Crystal record: NiPdMn2 (I4/mmm)

This crystal was derived from NiMn (P4/mmm) by replacing 50% of the Ni by Pd in an ordered pattern.

VASP relaxed the cell in PBEsol, with PBE PAW potentials (Mn_pv, Ni, Pd), a 500 eV cutoff, Gaussian smearing of 0.1 eV. A copy was also relaxed with the machine-learned potential PET-OMat-S.

Computing times, on virtual CPUs of a shared server
Method | k-points | One run
PBEsol (VASP) | 12×12×12 | 2.1 min on 2 CPUs
LAK (VASP) | 12×12×12 | 4 min on 8 CPUs
PET-OMat-S | n/a | under 1 s on 1 CPU
One run is the wall time to compute the 4-atom cell from scratch, at fixed geometry with those k-points, plus any analysis of its bands, orbitals and charges, which differs between methods.

The formation energy's elemental references include antiferromagnetic fcc Mn. The plasma energy is the unscreened one, from the bands' slopes on the Fermi surface, which was sampled on a fine grid of its own, and not on the k-mesh. It is not the plasmon's energy, which is shifted by transitions between bands. Among metals that have been measured, Drude fits to optical data mostly come within 10% of such values for simple and noble metals. They are up to about 40% lower for transition metals and their compounds, and lower still for strongly correlated ones. The mean over directions is a root mean square. Bulk NiPdMn2 was computed with parallel spins. At its relaxed geometry under PBEsol, one antiparallel start ends about 20 meV per magnetic atom lower, so the moment, gap and stability given are not the ground state's.

The crystal is tetragonal (I4/mmm). Its primitive cell in extended XYZ format, in Å:
4
Lattice="2.8481 0 3.2569 0 2.8481 3.2569 -2.8481 0 3.2569" pbc="T T T"
Mn 0 0 0
Mn 0 0 3.257
Pd -1.424 1.424 4.885
Ni 1.424 1.424 4.885

At 0 K, PBEsol finds no imaginary vibration at the zone centre. In PBEsol it is unstable against its elements.

Method | Formation energy (eV/atom) | Spin moment per atom (μB) | Volume per atom (Å³) | Drude plasma energy (mean over directions), in eV
PBEsol | 0.028 | 2.18 | 13.21 | 5.81
PET-OMat-S | −0.089 | n/a | 13.75 | n/a

It has no band gap in PBEsol, and the states at the Fermi level are mainly Mn d and Ni d.